AuInGe (F-43m)

This crystal was derived from LiInGe (F-43m) by replacing Li by Au.

Method
r2SCAN: meta-GGA DFT (VASP), gave the structure
PBEsol: plane-wave DFT (VASP), relaxed for itself
PET-OMAD-S: machine-learned potential, relaxed for itself
LDA: plane-wave DFT (GPAW), relaxed for itself

Computing times, on virtual CPUs of a shared Intel Xeon server
Method | k-points | One run
r2SCAN (VASP) | 10×10×10 | not given
r2SCAN (GPAW) | 10×10×10 | 72 s on 2 CPUs
PBEsol (VASP) | 10×10×10 | not given
LDA (GPAW) | 10×10×10 | 26 s on 2 CPUs
LAK (VASP) | 10×10×10 | not given
PET-OMAD-S | n/a | under 1 s on 1 CPU
One run is the wall time to compute the 3-atom cell from scratch, at fixed geometry with those k-points, plus any analysis of its bands, orbitals and charges, which differs between methods.

A machine-learned potential finds that this structure, once disturbed, distorts and gains at least 92 meV per atom. The Fermi velocity is from interpolated bands, which at times puts it 10 to 20% too low. The density of states is a broadened average over interpolated bands, and can be 20% or more from the value at the Fermi level itself.

Structure
The crystal is cubic (F-43m). Its primitive cell in fractional coordinates:
a, b, c = 4.551, 4.551, 4.551 Å; α, β, γ = 60°, 60°, 60°
Au 0 0 0
Ge 0.75 0.75 0.75
In 0.5 0.5 0.5

Properties
Property | Method and value
Formation energy (eV/atom) | r2SCAN gives 0.106, PBEsol gives 0.089, PET-OMAD-S gives 0.090, LDA gives 0.074
Volume per atom (Å³) | r2SCAN gives 22.22, PBEsol gives 21.79, PET-OMAD-S gives 21.82, LDA gives 21.11
Density of states at E_F (states/eV per atom) | r2SCAN gives 0.32, PBEsol gives 0.36, LDA gives 0.35
Highest phonon at Γ (cm⁻¹) | PBEsol gives 140, PET-OMAD-S gives 135
Mean Fermi velocity (10⁵ m/s) | r2SCAN gives 9.7, PBEsol gives 9.1, LDA gives 9.3

It has no band gap in r2SCAN.

Stability
At 0 K, PBEsol finds it unstable against strain, though local-orbital optB88-vdW in the program CP2K finds no imaginary vibration at the zone centre. In r2SCAN it is unstable against its elements.